Relaxed structures: HfTiSnS6

One point defect at a time was put into HfTiSnS6: S vacancy (next to 1 Sn and 2 Ti); F interstitial. The perfect cell has 27 atoms. Its lattice was held, and the atoms relaxed.

HfTiSnS6 (Cm), relaxed in r2SCAN+rVV10+SOC:
{"group": "Cm", "cell": {"a": 13.237, "b": 3.57, "c": 8.646, "beta": 105.76}, "sites": [["Hf", "2a", 0.338, 0, 0.6515], ["S", "2a", 0.0328, 0, 0.3138], ["S", "2a", 0.1402, 0.5, 0.0459], ["S", "2a", 0.1978, 0.5, 0.6315], ["S", "2a", 0.2928, 0, 0.3534], ["S", "2a", 0.3596, 0, 0.9623], ["S", "2a", 0.4759, 0.5, 0.6905], ["Sn", "2a", 0.0006, 0, 0.0039], ["Ti", "2a", 0.1624, 0.5, 0.3472]]}

A neutral S vacancy (next to 1 Sn and 2 Ti) in HfTiSnS6 (Cm), 27-atom cell, relaxed in r2SCAN+D3(BJ):
26
Lattice="6.6018 -5.3523 0.0731 6.6018 5.3523 0.0731 -2.4181 0 8.2851" pbc="T T T"
Sn 6.308 -1.784 0.347
S 8.397 3.568 0.436
S 8.342 -3.574 0.501
S 8.342 0.005 0.501
S -0.187 0.023 2.569
S 6.415 1.761 2.642
Ti 1.711 1.483 2.779
Ti 8.313 0.301 2.852
S 9.582 -1.784 2.957
Ti 7.912 3.568 2.953
S 3.222 -0.159 3.076
S 9.824 1.943 3.149
S 1.015 1.797 5.049
S 7.616 -0.013 5.122
S 0.969 -1.784 5.246
Hf 9.384 -1.784 5.473
Hf 2.733 -0.008 5.659
S 4.54 1.765 5.727
Hf 9.334 1.793 5.732
S 11.142 0.019 5.8
S 4.455 -1.784 6.075
S 2.447 3.568 7.994
S 2.226 0.211 8.053
S 8.828 1.573 8.126
Sn -2.363 -0.017 8.22
Sn 4.239 1.801 8.293

A neutral S vacancy (next to 1 Sn and 2 Ti) in HfTiSnS6 (Cm), 27-atom cell, relaxed in rVV10:
26
Lattice="6.5854 -5.4278 0.1162 6.5854 5.4278 0.1162 -2.3592 0 8.3902" pbc="T T T"
Sn 6.12 -1.809 0.477
S 8.45 3.619 0.507
S 8.299 -3.564 0.604
S 8.299 -0.054 0.604
S -0.178 0.01 2.634
S 6.407 1.799 2.75
Ti 1.726 1.487 2.857
S 9.592 -1.809 3.044
Ti 8.312 0.322 2.973
S 3.264 -0.156 3.131
Ti 7.886 3.619 3.057
S 9.849 1.965 3.248
S 1.037 1.83 5.133
S 7.623 -0.021 5.249
S 1.003 -1.809 5.336
Hf 9.422 -1.809 5.576
Hf 2.784 -3.602 5.761
Hf 2.784 -0.017 5.761
S 4.611 1.785 5.79
S 11.196 0.024 5.906
S 4.495 -1.809 6.224
S 2.19 0.287 8.144
S 2.503 3.619 8.103
Sn -2.255 -0.013 8.285
S 8.776 1.522 8.26
Sn 4.33 1.822 8.401

A neutral S vacancy (next to 1 Sn and 2 Ti) in HfTiSnS6 (Cm), 27-atom cell, relaxed in r2SCAN+rVV10+SOC:
26
Lattice="6.618 -5.3551 0.0669 6.618 5.3551 0.0669 -2.4319 0 8.2972" pbc="T T T"
Sn 6.33 -1.785 0.339
S 8.415 3.57 0.43
S 8.362 -3.576 0.493
S 8.362 0.006 0.493
S -0.188 0.024 2.57
S 6.43 1.761 2.637
Ti 8.328 0.3 2.848
Ti 1.71 1.485 2.781
S 9.602 -1.785 2.954
Ti 7.928 3.57 2.95
S 3.223 -0.158 3.08
S 9.841 1.943 3.147
S 7.634 -0.013 5.121
S 1.016 1.798 5.055
S 0.969 -1.785 5.252
Hf 9.402 -1.785 5.471
Hf 2.733 -0.008 5.663
S 4.543 1.765 5.729
Hf 9.351 1.793 5.73
S 11.161 0.02 5.796
S 4.458 -1.785 6.077
S 2.447 3.57 7.998
S 2.227 0.208 8.059
S 8.845 1.577 8.126
Sn -2.376 -0.017 8.231
Sn 4.242 1.802 8.298

A neutral F interstitial in HfTiSnS6 (Cm), 27-atom cell, relaxed in r2SCAN+D3(BJ):
28
Lattice="6.6018 -5.3523 0.0731 6.6018 5.3523 0.0731 -2.4181 0 8.2851" pbc="T T T"
Sn 6.666 -1.897 0.097
S 8.438 -3.661 0.505
S 8.462 3.498 0.507
S 8.427 -0.123 0.574
S -0.415 -0.013 2.513
F 6.376 0.839 2.587
S 6.315 -2.088 2.684
Ti 1.656 -1.777 2.896
Ti 1.566 1.76 2.923
S 5.993 3.339 2.862
Ti 7.792 -0.236 3.011
S 3.205 -0.011 2.989
S 9.637 -1.832 3.095
S 9.543 1.63 3.059
S 1.196 -1.819 5.324
S 1.119 1.659 5.272
S 7.66 -0.1 5.387
Hf 2.947 -0.093 5.512
Hf 2.825 3.477 5.549
Hf 9.468 1.711 5.558
S 4.708 1.734 5.715
S 4.68 -1.901 5.81
S 11.234 -0.101 5.836
S 2.442 -3.658 8.018
S 2.541 -0.029 8.056
S 2.519 3.423 8.057
Sn 4.405 1.686 8.196
Sn 4.271 5.289 8.302

A neutral F interstitial in HfTiSnS6 (Cm), 27-atom cell, relaxed in rVV10:
28
Lattice="6.5854 -5.4278 0.1162 6.5854 5.4278 0.1162 -2.3592 0 8.3902" pbc="T T T"
Sn 6.643 -1.911 0.132
S 8.465 -3.692 0.577
S 8.526 3.577 0.556
S 8.444 -0.126 0.686
S -0.424 -0.042 2.566
F 6.298 0.805 2.725
S 6.289 -2.154 2.799
Ti 1.717 -1.805 2.934
S 6.019 3.342 2.907
S 3.252 0.001 3.047
Ti 1.607 1.796 2.986
Ti 7.735 -0.271 3.126
S 9.645 -1.855 3.214
S 9.546 1.645 3.161
S 1.127 1.682 5.35
S 1.206 -1.837 5.393
S 7.648 -0.097 5.52
Hf 2.978 -0.093 5.607
Hf 9.475 1.744 5.691
Hf 2.85 3.531 5.67
S 4.752 1.766 5.807
S 4.723 -1.926 5.893
S 11.257 -0.094 5.96
S 2.442 -3.707 8.137
S 2.543 -0.015 8.168
S 2.512 3.485 8.18
Sn -2.258 -0.05 8.331
Sn 4.472 1.73 8.343

A neutral F interstitial in HfTiSnS6 (Cm), 27-atom cell, relaxed in r2SCAN+rVV10+SOC:
28
Lattice="6.618 -5.3551 0.0669 6.618 5.3551 0.0669 -2.4319 0 8.2972" pbc="T T T"
Sn 6.683 -1.897 0.09
S 8.457 -3.662 0.498
S 8.482 3.502 0.5
S 8.445 -0.122 0.569
S -0.416 -0.019 2.516
F 6.387 0.831 2.586
S 6.33 -2.093 2.681
Ti 1.656 -1.776 2.899
Ti 1.57 1.761 2.925
S 6.009 3.331 2.854
Ti 7.807 -0.236 3.009
S 3.211 -0.01 2.993
S 9.658 -1.832 3.093
S 9.56 1.631 3.056
S 1.196 -1.818 5.328
S 1.12 1.661 5.276
S 7.676 -0.1 5.387
Hf 2.949 -0.092 5.517
Hf 9.484 1.713 5.556
Hf 2.828 3.48 5.553
S 4.712 1.735 5.718
S 4.682 -1.902 5.813
S 11.252 -0.1 5.831
S 2.442 -3.659 8.024
S 2.542 -0.027 8.061
S 2.518 3.427 8.06
Sn 4.408 1.69 8.201
Sn 4.274 5.293 8.307
